Monoclinic ScIn2Al2N5 from first principles

The starting structure is that of InN (Fm-3m), with 1/5 of the In replaced by Sc and 2/5 of the In replaced by Al in one ordered arrangement.

VASP relaxed the cell in PBE, with PBE PAW potentials (N, Al, Sc_sv, In_d), a 520 eV cutoff, Gaussian smearing of 0.02 eV. A copy was also relaxed with the machine-learned potential PET-OMat-S.

Computing times, on virtual CPUs of a shared server
Method | k-points | One run
PBE (VASP) | 8×8×8 | 3 min on 6 CPUs
PET-OMat-S | n/a | under 1 s on 1 CPU
One run is the wall time to compute the 10-atom cell from scratch, at fixed geometry with those k-points, plus any analysis of its bands, orbitals and charges, which differs between methods.

A machine-learned potential finds that this structure, once disturbed, distorts and gains at least 39 meV per atom.

Band gap (eV): PBE gives 1.77
Formation energy (eV/atom): PBE gives −0.595, PET-OMat-S gives −0.648
Volume per atom (Å³): PBE gives 10.99, PET-OMat-S gives 10.95
Bulk modulus (GPa): PET-OMat-S gives 191

In PBE the gap is indirect; the valence edge is mainly N p. Local-orbital LDA in the program CP2K disagrees on the formation energy, giving −0.997 eV/atom.

At 0 K, PET-OMat-S finds it unstable, with imaginary vibration at the zone centre (down to 213i cm⁻¹).

The crystal is monoclinic (C2/m). Its primitive cell in JSON:
{"lattice_angstrom": [[0.0, -3.155, 0.0], [-5.1928, 1.5775, 0.0339], [-1.3725, 1.5775, -6.698]], "species": ["N", "N", "N", "N", "N", "Al", "Al", "Sc", "In", "In"], "fractional": [[0.4136, 0.2139, 0.6134], [0.0, 0.0, 0.0], [0.5864, 0.7861, 0.3866], [0.1981, 0.5719, 0.8244], [0.8019, 0.4281, 0.1756], [0.3944, 0.6937, 0.0951], [0.6056, 0.3063, 0.9049], [0.0, 0.5, 0.5], [0.1989, 0.1043, 0.2934], [0.8011, 0.8957, 0.7066]]}